Relaxed structures: OsPdAs

In OsPdAs, every As atom was replaced by P, Sb or Bi. Each began in the structure of OsPdAs, and the atoms and the lattice relaxed within its symmetry.

OsPdAs (F-43m), relaxed in PBEsol+SOC (our DFT code):
{"group": "F-43m", "cell": {"a": 5.739}, "sites": [["As", "4c", 0.25, 0.25, 0.25], ["Os", "4a", 0, 0, 0], ["Pd", "4b", 0, 0, 0.5]]}

OsPdAs (F-43m), relaxed in r2SCAN-L (VASP):
{"group": "F-43m", "cell": {"a": 5.804}, "sites": [["As", "4c", 0.25, 0.25, 0.25], ["Os", "4a", 0, 0, 0], ["Pd", "4b", 0, 0, 0.5]]}

OsPdAs (F-43m), relaxed in r2SCAN+SOC (our DFT code):
{"group": "F-43m", "cell": {"a": 5.765}, "sites": [["As", "4c", 0.25, 0.25, 0.25], ["Os", "4a", 0, 0, 0], ["Pd", "4b", 0, 0, 0.5]]}

OsPdP (F-43m), relaxed in PBEsol (VASP):
{"group": "F-43m", "cell": {"a": 5.557}, "sites": [["Os", "4a", 0, 0, 0], ["P", "4c", 0.25, 0.25, 0.25], ["Pd", "4b", 0, 0, 0.5]]}

OsPdP (F-43m), relaxed in r2SCAN-L (VASP):
{"group": "F-43m", "cell": {"a": 5.614}, "sites": [["Os", "4a", 0, 0, 0], ["P", "4c", 0.25, 0.25, 0.25], ["Pd", "4b", 0, 0, 0.5]]}

OsPdP (F-43m), relaxed in r2SCAN+SOC (our DFT code):
{"group": "F-43m", "cell": {"a": 5.576}, "sites": [["Os", "4a", 0, 0, 0], ["P", "4c", 0.25, 0.25, 0.25], ["Pd", "4b", 0, 0, 0.5]]}

OsPdP (F-43m), relaxed in HSE06 (our DFT code):
{"group": "F-43m", "cell": {"a": 5.547}, "sites": [["Os", "4a", 0, 0, 0], ["P", "4c", 0.25, 0.25, 0.25], ["Pd", "4b", 0, 0, 0.5]]}

OsPdSb (F-43m), relaxed in PBEsol (VASP):
{"group": "F-43m", "cell": {"a": 6.042}, "sites": [["Os", "4a", 0, 0, 0], ["Pd", "4b", 0, 0, 0.5], ["Sb", "4c", 0.25, 0.25, 0.25]]}

OsPdSb (F-43m), relaxed in r2SCAN-L (VASP):
{"group": "F-43m", "cell": {"a": 6.103}, "sites": [["Os", "4a", 0, 0, 0], ["Pd", "4b", 0, 0, 0.5], ["Sb", "4c", 0.25, 0.25, 0.25]]}

OsPdSb (F-43m), relaxed in r2SCAN+SOC (our DFT code):
{"group": "F-43m", "cell": {"a": 6.074}, "sites": [["Os", "4a", 0, 0, 0], ["Pd", "4b", 0, 0, 0.5], ["Sb", "4c", 0.25, 0.25, 0.25]]}

OsPdSb (F-43m), relaxed in HSE06 (our DFT code):
{"group": "F-43m", "cell": {"a": 6.039}, "sites": [["Os", "4a", 0, 0, 0], ["Pd", "4b", 0, 0, 0.5], ["Sb", "4c", 0.25, 0.25, 0.25]]}

OsPdBi (F-43m), relaxed in PBEsol (VASP):
{"group": "F-43m", "cell": {"a": 6.206}, "sites": [["Bi", "4c", 0.25, 0.25, 0.25], ["Os", "4a", 0, 0, 0], ["Pd", "4b", 0, 0, 0.5]]}

OsPdBi (F-43m), relaxed in PBEsol+SOC (our DFT code):
{"group": "F-43m", "cell": {"a": 6.208}, "sites": [["Bi", "4c", 0.25, 0.25, 0.25], ["Os", "4a", 0, 0, 0], ["Pd", "4b", 0, 0, 0.5]]}

OsPdBi (F-43m), relaxed in r2SCAN-L (VASP):
{"group": "F-43m", "cell": {"a": 6.285}, "sites": [["Bi", "4c", 0.25, 0.25, 0.25], ["Os", "4a", 0, 0, 0], ["Pd", "4b", 0, 0, 0.5]]}

OsPdBi (F-43m), relaxed in r2SCAN+SOC (our DFT code):
{"group": "F-43m", "cell": {"a": 6.243}, "sites": [["Bi", "4c", 0.25, 0.25, 0.25], ["Os", "4a", 0, 0, 0], ["Pd", "4b", 0, 0, 0.5]]}

OsPdBi (F-43m), relaxed in HSE06 (our DFT code):
{"group": "F-43m", "cell": {"a": 6.201}, "sites": [["Bi", "4c", 0.25, 0.25, 0.25], ["Os", "4a", 0, 0, 0], ["Pd", "4b", 0, 0, 0.5]]}

OsPdBi (F-43m), relaxed in optB88-vdW (CP2K):
{"group": "F-43m", "cell": {"a": 6.357}, "sites": [["Bi", "4c", 0.25, 0.25, 0.25], ["Os", "4a", 0, 0, 0], ["Pd", "4b", 0, 0, 0.5]]}

OsPdP (F-43m), held on the lattice of OsPdAs, relaxed in r2SCAN (our DFT code):
{"group": "F-43m", "cell": {"a": 5.76}, "sites": [["Os", "4a", 0, 0, 0], ["P", "4c", 0.25, 0.25, 0.25], ["Pd", "4b", 0, 0, 0.5]]}

OsPdP (F-43m), held on the lattice of OsPdAs, relaxed in PBEsol (VASP):
{"group": "F-43m", "cell": {"a": 5.741}, "sites": [["Os", "4a", 0, 0, 0], ["P", "4c", 0.25, 0.25, 0.25], ["Pd", "4b", 0, 0, 0.5]]}

OsPdP (F-43m), held on the lattice of OsPdAs, relaxed in r2SCAN-L (VASP):
{"group": "F-43m", "cell": {"a": 5.804}, "sites": [["Os", "4a", 0, 0, 0], ["P", "4c", 0.25, 0.25, 0.25], ["Pd", "4b", 0, 0, 0.5]]}

OsPdP (F-43m), held on the lattice of OsPdAs, relaxed in r2SCAN+SOC (our DFT code):
{"group": "F-43m", "cell": {"a": 5.765}, "sites": [["Os", "4a", 0, 0, 0], ["P", "4c", 0.25, 0.25, 0.25], ["Pd", "4b", 0, 0, 0.5]]}

OsPdP (F-43m), held on the lattice of OsPdAs, relaxed in HSE06 (our DFT code):
{"group": "F-43m", "cell": {"a": 5.731}, "sites": [["Os", "4a", 0, 0, 0], ["P", "4c", 0.25, 0.25, 0.25], ["Pd", "4b", 0, 0, 0.5]]}
